Relaxed structures: SnHgSe2

One point defect at a time was put into SnHgSe2: Se vacancy (next to 3 Hg); Sn-on-Hg antisite. The perfect cell has 28 atoms. Its lattice was held, and the atoms relaxed.

SnHgSe2 (R3m), relaxed in r2SCAN+D3(BJ) (our DFT code):
{"group": "R3m", "cell": {"a": 4.172, "c": 23.973}, "sites": [["Hg", "3a", 0, 0, 0.0068], ["Se", "3a", 0, 0, 0.1664], ["Se", "3a", 0, 0, 0.3801], ["Sn", "3a", 0, 0, 0.889]]}

SnHgSe2 (R3m), relaxed in rVV10 (our DFT code):
{"group": "R3m", "cell": {"a": 4.277, "c": 24.037}, "sites": [["Hg", "3a", 0, 0, 0.9915], ["Se", "3a", 0, 0, 0.6181], ["Se", "3a", 0, 0, 0.8356], ["Sn", "3a", 0, 0, 0.1125]]}

SnHgSe2 (R3m), relaxed in rev-vdW-DF2 (CP2K):
{"group": "R3m", "cell": {"a": 4.268, "c": 24.17}, "sites": [["Hg", "3a", 0, 0, 0.9907], ["Se", "3a", 0, 0, 0.6188], ["Se", "3a", 0, 0, 0.8359], ["Sn", "3a", 0, 0, 0.1123]]}

A neutral Se vacancy (next to 3 Hg) in SnHgSe2 (R3m), 28-atom cell, relaxed in r2SCAN+D3(BJ) (our DFT code):
{"group": "R3", "cell": {"a": 11.039, "c": 23.973}, "sites": [["Hg", "3a", 0, 0, 0.4778], ["Hg", "9b", 0.0473, 0.2336, 0.1043], ["Hg", "9b", 0.0812, 0.736, 0.4138], ["Se", "3a", 0, 0, 0.6126], ["Se", "9b", 0.0219, 0.2138, 0.261], ["Se", "9b", 0.0566, 0.2583, 0.4833], ["Se", "9b", 0.1362, 0.7167, 0.8117], ["Se", "9b", 0.1526, 0.7032, 0.5918], ["Sn", "3a", 0, 0, 0.3296], ["Sn", "9b", 0.0444, 0.2346, 0.9857], ["Sn", "9b", 0.1256, 0.7247, 0.3037]]}

A neutral Se vacancy (next to 3 Hg) in SnHgSe2 (R3m), 28-atom cell, relaxed in rVV10 (our DFT code):
{"group": "R3", "cell": {"a": 11.317, "c": 24.037}, "sites": [["Hg", "3a", 0, 0, 0.528], ["Hg", "9b", 0.0264, 0.6037, 0.9179], ["Hg", "9b", 0.1508, 0.4318, 0.5591], ["Se", "3a", 0, 0, 0.394], ["Se", "9b", 0.0383, 0.821, 0.0771], ["Se", "9b", 0.0547, 0.8054, 0.8518], ["Se", "9b", 0.1325, 0.409, 0.1827], ["Se", "9b", 0.1415, 0.4524, 0.4058], ["Sn", "3a", 0, 0, 0.6703], ["Sn", "9b", 0.0548, 0.7949, 0.3648], ["Sn", "9b", 0.1448, 0.4337, 0.6814]]}

A neutral Se vacancy (next to 3 Hg) in SnHgSe2 (R3m), 28-atom cell, relaxed in rev-vdW-DF2 (CP2K):
{"group": "R3", "cell": {"a": 11.292, "c": 24.17}, "sites": [["Hg", "3a", 0, 0, 0.5261], ["Hg", "9b", 0.0229, 0.6001, 0.9204], ["Hg", "9b", 0.1511, 0.4311, 0.555], ["Se", "3a", 0, 0, 0.3945], ["Se", "9b", 0.0372, 0.8224, 0.0764], ["Se", "9b", 0.0561, 0.802, 0.8535], ["Se", "9b", 0.1348, 0.4084, 0.1829], ["Se", "9b", 0.1413, 0.4541, 0.4066], ["Sn", "3a", 0, 0, 0.6706], ["Sn", "9b", 0.0556, 0.7936, 0.3665], ["Sn", "9b", 0.1441, 0.4328, 0.6797]]}

A neutral Sn-on-Hg antisite in SnHgSe2 (R3m), 28-atom cell, relaxed in r2SCAN+D3(BJ) (our DFT code):
{"group": "R3", "cell": {"a": 11.039, "c": 23.973}, "sites": [["Hg", "9b", 0.0538, 0.2489, 0.9625], ["Hg", "9b", 0.1577, 0.7305, 0.3006], ["Se", "3a", 0, 0, 0.4622], ["Se", "3a", 0, 0, 0.6781], ["Se", "9b", 0.0407, 0.203, 0.3279], ["Se", "9b", 0.0515, 0.4438, 0.7898], ["Se", "9b", 0.1362, 0.7045, 0.4589], ["Se", "9b", 0.1488, 0.7193, 0.6728], ["Sn", "3a", 0, 0, 0.0767], ["Sn", "3a", 0, 0, 0.2552], ["Sn", "9b", 0.0381, 0.2345, 0.8464], ["Sn", "9b", 0.143, 0.7128, 0.1824]]}

A neutral Sn-on-Hg antisite in SnHgSe2 (R3m), 28-atom cell, relaxed in rVV10 (our DFT code):
{"group": "R3", "cell": {"a": 11.317, "c": 24.037}, "sites": [["Hg", "9b", 0.0659, 0.8236, 0.3619], ["Hg", "9b", 0.1392, 0.4177, 0.7014], ["Se", "3a", 0, 0, 0.3201], ["Se", "3a", 0, 0, 0.5402], ["Se", "9b", 0.0394, 0.8034, 0.2101], ["Se", "9b", 0.0541, 0.8157, 0.9927], ["Se", "9b", 0.1103, 0.3841, 0.5454], ["Se", "9b", 0.1752, 0.4706, 0.3412], ["Sn", "3a", 0, 0, 0.7518], ["Sn", "3a", 0, 0, 0.9156], ["Sn", "9b", 0.0446, 0.8099, 0.4846], ["Sn", "9b", 0.1389, 0.4335, 0.8214]]}

A neutral Sn-on-Hg antisite in SnHgSe2 (R3m), 28-atom cell, relaxed in rev-vdW-DF2 (CP2K):
{"group": "R3", "cell": {"a": 11.292, "c": 24.17}, "sites": [["Hg", "9b", 0.066, 0.8222, 0.3604], ["Hg", "9b", 0.1393, 0.4181, 0.7018], ["Se", "3a", 0, 0, 0.3209], ["Se", "3a", 0, 0, 0.5388], ["Se", "9b", 0.0398, 0.8036, 0.2102], ["Se", "9b", 0.0536, 0.8162, 0.9937], ["Se", "9b", 0.1081, 0.3814, 0.5473], ["Se", "9b", 0.1738, 0.4706, 0.3405], ["Sn", "3a", 0, 0, 0.7506], ["Sn", "3a", 0, 0, 0.9149], ["Sn", "9b", 0.0463, 0.8096, 0.484], ["Sn", "9b", 0.1384, 0.4322, 0.8216]]}
